Relaxed structures: HfSiC2

In HfSiC2, one Si atom in 12 (site 2 of 2) was replaced by B, Sn or Sb. All runs used one cell of 48 atoms, in which the atoms and the lattice relaxed.

HfSiC2 (P63mc), relaxed in r2SCAN (VASP):
{"group": "P6_3mc", "cell": {"a": 3.299, "c": 22.187}, "sites": [["C", "2a", 0, 0, 0.407], ["C", "2b", "1/3", "2/3", 0.1565], ["C", "2b", "1/3", "2/3", 0.5454], ["C", "2b", "1/3", "2/3", 0.7685], ["Hf", "2a", 0, 0, 0.0051], ["Hf", "2b", "1/3", "2/3", 0.8687], ["Si", "2b", "1/3", "2/3", 0.2428], ["Si", "2b", "1/3", "2/3", 0.63]]}

HfSiC2 (P63mc), relaxed in PBEsol (VASP):
{"group": "P6_3mc", "cell": {"a": 3.284, "c": 22.163}, "sites": [["C", "2a", 0, 0, 0.4069], ["C", "2b", "1/3", "2/3", 0.1566], ["C", "2b", "1/3", "2/3", 0.5456], ["C", "2b", "1/3", "2/3", 0.7684], ["Hf", "2a", 0, 0, 0.0046], ["Hf", "2b", "1/3", "2/3", 0.8684], ["Si", "2b", "1/3", "2/3", 0.2432], ["Si", "2b", "1/3", "2/3", 0.6304]]}

B substituting for Si (site 2 of 2) in HfSiC2 (P63mc), 1 in 12, spin-polarized, relaxed in r2SCAN (VASP):
{"group": "P31m", "cell": {"a": 5.693, "c": 22.131}, "sites": [["B", "1a", 0, 0, 0.7442], ["C", "1a", 0, 0, 0.2316], ["C", "1a", 0, 0, 0.4553], ["C", "1a", 0, 0, 0.8481], ["C", "2b", "1/3", "2/3", 0.2315], ["C", "2b", "1/3", "2/3", 0.4553], ["C", "2b", "1/3", "2/3", 0.8425], ["C", "3c", 0, 0.3333, 0.0924], ["C", "3c", 0, 0.3338, 0.5944], ["C", "3c", 0, 0.665, 0.9533], ["C", "3c", 0, 0.6667, 0.3439], ["C", "3c", 0, 0.6967, 0.7337], ["Hf", "1a", 0, 0, 0.1311], ["Hf", "2b", "1/3", "2/3", 0.1311], ["Hf", "3c", 0, 0.3327, 0.994], ["Hf", "3c", 0, 0.3334, 0.4961], ["Hf", "3c", 0, 0.6685, 0.6333], ["Si", "1a", 0, 0, 0.3706], ["Si", "2b", "1/3", "2/3", 0.3706], ["Si", "2b", "1/3", "2/3", 0.7563], ["Si", "3c", 0, 0.6645, 0.8683], ["Si", "3c", 0, 0.6667, 0.2574]]}

B substituting for Si (site 2 of 2) in HfSiC2 (P63mc), 1 in 12, spin-polarized, relaxed in PBEsol (VASP) (doubtful: this method may have relaxed the cell to another structure than the given one):
{"group": "P31m", "cell": {"a": 5.672, "c": 21.992}, "sites": [["B", "1a", 0, 0, 0.7544], ["C", "1a", 0, 0, 0.2313], ["C", "1a", 0, 0, 0.456], ["C", "1a", 0, 0, 0.8377], ["C", "2b", "1/3", "2/3", 0.2313], ["C", "2b", "1/3", "2/3", 0.456], ["C", "2b", "1/3", "2/3", 0.8423], ["C", "3c", 0, 0.3333, 0.0915], ["C", "3c", 0, 0.3342, 0.596], ["C", "3c", 0, 0.6667, 0.3441], ["C", "3c", 0, 0.6679, 0.9515], ["C", "3c", 0, 0.6919, 0.7355], ["Hf", "1a", 0, 0, 0.1305], ["Hf", "2b", "1/3", "2/3", 0.1306], ["Hf", "3c", 0, 0.3333, 0.4977], ["Hf", "3c", 0, 0.334, 0.9931], ["Hf", "3c", 0, 0.6683, 0.6353], ["Si", "1a", 0, 0, 0.3706], ["Si", "2b", "1/3", "2/3", 0.3706], ["Si", "2b", "1/3", "2/3", 0.7557], ["Si", "3c", 0, 0.6667, 0.2569], ["Si", "3c", 0, 0.6694, 0.8659]]}

Sn substituting for Si (site 2 of 2) in HfSiC2 (P63mc), 1 in 12, relaxed in r2SCAN (VASP):
{"group": "P31m", "cell": {"a": 5.753, "c": 22.248}, "sites": [["C", "1a", 0, 0, 0.2316], ["C", "1a", 0, 0, 0.4539], ["C", "1a", 0, 0, 0.8501], ["C", "2b", "1/3", "2/3", 0.2316], ["C", "2b", "1/3", "2/3", 0.4539], ["C", "2b", "1/3", "2/3", 0.8445], ["C", "3c", 0, 0.3333, 0.0943], ["C", "3c", 0, 0.3338, 0.5912], ["C", "3c", 0, 0.623, 0.7283], ["C", "3c", 0, 0.6649, 0.9569], ["C", "3c", 0, 0.6667, 0.3431], ["Hf", "1a", 0, 0, 0.1319], ["Hf", "2b", "1/3", "2/3", 0.1319], ["Hf", "3c", 0, 0.3325, 0.9966], ["Hf", "3c", 0, 0.3334, 0.4935], ["Hf", "3c", 0, 0.6646, 0.6292], ["Si", "1a", 0, 0, 0.3697], ["Si", "2b", "1/3", "2/3", 0.3696], ["Si", "2b", "1/3", "2/3", 0.7574], ["Si", "3c", 0, 0.6642, 0.8727], ["Si", "3c", 0, 0.6667, 0.2571], ["Sn", "1a", 0, 0, 0.7525]]}

Sn substituting for Si (site 2 of 2) in HfSiC2 (P63mc), 1 in 12, relaxed in PBEsol (VASP):
{"group": "P31m", "cell": {"a": 5.727, "c": 22.219}, "sites": [["C", "1a", 0, 0, 0.2317], ["C", "1a", 0, 0, 0.4538], ["C", "1a", 0, 0, 0.8499], ["C", "2b", "1/3", "2/3", 0.2317], ["C", "2b", "1/3", "2/3", 0.4537], ["C", "2b", "1/3", "2/3", 0.8445], ["C", "3c", 0, 0.3333, 0.0944], ["C", "3c", 0, 0.3339, 0.5913], ["C", "3c", 0, 0.6238, 0.7283], ["C", "3c", 0, 0.6649, 0.9568], ["C", "3c", 0, 0.6667, 0.343], ["Hf", "1a", 0, 0, 0.1321], ["Hf", "2b", "1/3", "2/3", 0.1321], ["Hf", "3c", 0, 0.3324, 0.9971], ["Hf", "3c", 0, 0.3335, 0.494], ["Hf", "3c", 0, 0.6649, 0.6294], ["Si", "1a", 0, 0, 0.3693], ["Si", "2b", "1/3", "2/3", 0.3692], ["Si", "2b", "1/3", "2/3", 0.7573], ["Si", "3c", 0, 0.664, 0.8723], ["Si", "3c", 0, 0.6667, 0.2568], ["Sn", "1a", 0, 0, 0.7521]]}

Sb substituting for Si (site 2 of 2) in HfSiC2 (P63mc), 1 in 12, spin-polarized, relaxed in r2SCAN (VASP):
{"group": "P31m", "cell": {"a": 5.746, "c": 22.305}, "sites": [["C", "1a", 0, 0, 0.2311], ["C", "1a", 0, 0, 0.453], ["C", "1a", 0, 0, 0.8494], ["C", "2b", "1/3", "2/3", 0.2311], ["C", "2b", "1/3", "2/3", 0.4529], ["C", "2b", "1/3", "2/3", 0.8455], ["C", "3c", 0, 0.3334, 0.0942], ["C", "3c", 0, 0.3384, 0.5904], ["C", "3c", 0, 0.6268, 0.7303], ["C", "3c", 0, 0.6655, 0.9572], ["C", "3c", 0, 0.6667, 0.3425], ["Hf", "1a", 0, 0, 0.132], ["Hf", "2b", "1/3", "2/3", 0.132], ["Hf", "3c", 0, 0.3327, 0.9971], ["Hf", "3c", 0, 0.3336, 0.4928], ["Hf", "3c", 0, 0.6703, 0.628], ["Sb", "1a", 0, 0, 0.7513], ["Si", "1a", 0, 0, 0.3693], ["Si", "2b", "1/3", "2/3", 0.3692], ["Si", "2b", "1/3", "2/3", 0.7594], ["Si", "3c", 0, 0.6632, 0.8737], ["Si", "3c", 0, 0.6667, 0.2569]]}

Sb substituting for Si (site 2 of 2) in HfSiC2 (P63mc), 1 in 12, spin-polarized, relaxed in PBEsol (VASP) (doubtful):
{"group": "P31m", "cell": {"a": 5.724, "c": 22.243}, "sites": [["C", "1a", 0, 0, 0.2314], ["C", "1a", 0, 0, 0.4532], ["C", "1a", 0, 0, 0.8488], ["C", "2b", "1/3", "2/3", 0.2314], ["C", "2b", "1/3", "2/3", 0.4533], ["C", "2b", "1/3", "2/3", 0.8451], ["C", "3c", 0, 0.3334, 0.0943], ["C", "3c", 0, 0.3371, 0.5911], ["C", "3c", 0, 0.6254, 0.7299], ["C", "3c", 0, 0.6651, 0.9568], ["C", "3c", 0, 0.6667, 0.3427], ["Hf", "1a", 0, 0, 0.1321], ["Hf", "2b", "1/3", "2/3", 0.1321], ["Hf", "3c", 0, 0.3322, 0.9973], ["Hf", "3c", 0, 0.3331, 0.4936], ["Hf", "3c", 0, 0.6684, 0.6285], ["Sb", "1a", 0, 0, 0.7507], ["Si", "1a", 0, 0, 0.3689], ["Si", "2b", "1/3", "2/3", 0.369], ["Si", "2b", "1/3", "2/3", 0.759], ["Si", "3c", 0, 0.6624, 0.873], ["Si", "3c", 0, 0.6667, 0.2566]]}
